Relaxed structures: LuTe

The amount of I in LuTe was varied, by putting it in place of one Te atom in cells of 36, 16 and 8 atoms. In each cell the atoms and the lattice relaxed.

I substituting for Te in LuTe (P63/mmc), 5.56% I, relaxed in PBEsol (VASP):
{"group": "R3m", "cell": {"a": 11.931, "c": 23.143}, "sites": [["I", "3a", 0, 0, 0.6904], ["Lu", "9b", 0.2132, 0.1066, 0.78], ["Lu", "9b", 0.2177, 0.4354, 0.7773], ["Lu", "9b", 0.2184, 0.1092, 0.2788], ["Lu", "9b", 0.2194, 0.4388, 0.6129], ["Lu", "9b", 0.2201, 0.4402, 0.1105], ["Lu", "9b", 0.2208, 0.4417, 0.2738], ["Te", "3a", 0, 0, 0.0292], ["Te", "3a", 0, 0, 0.3636], ["Te", "9b", 0.1092, 0.2184, 0.193], ["Te", "9b", 0.1094, 0.5547, 0.192], ["Te", "9b", 0.111, 0.222, 0.8652], ["Te", "18c", 0.0063, 0.3362, 0.361]]}

I substituting for Te in LuTe (P63/mmc), 12.5% I, relaxed in PBEsol (VASP):
{"group": "P-6m2", "cell": {"a": 7.884, "c": 7.827}, "sites": [["I", "1f", "2/3", "1/3", 0.5], ["Lu", "2h", "1/3", "2/3", 0.2508], ["Lu", "6n", 0.3299, 0.165, 0.2466], ["Te", "1a", 0, 0, 0], ["Te", "3j", 0, 0.5, 0], ["Te", "3k", 0.1663, 0.3327, 0.5]]}

I substituting for Te in LuTe (P63/mmc), 25% I, relaxed in PBEsol (VASP):
8
Lattice="3.8836 0 0 -1.9418 3.3633 0 0 0 16.1182" pbc="T T T"
I 0 2.242 2.015
Lu 0 0 4.169
Te 1.942 1.121 6.13
Lu 0 0 8.105
Te 0 2.242 10.074
Lu 0 0 12.042
Te 1.942 1.121 14.018
Lu 0 0 15.979
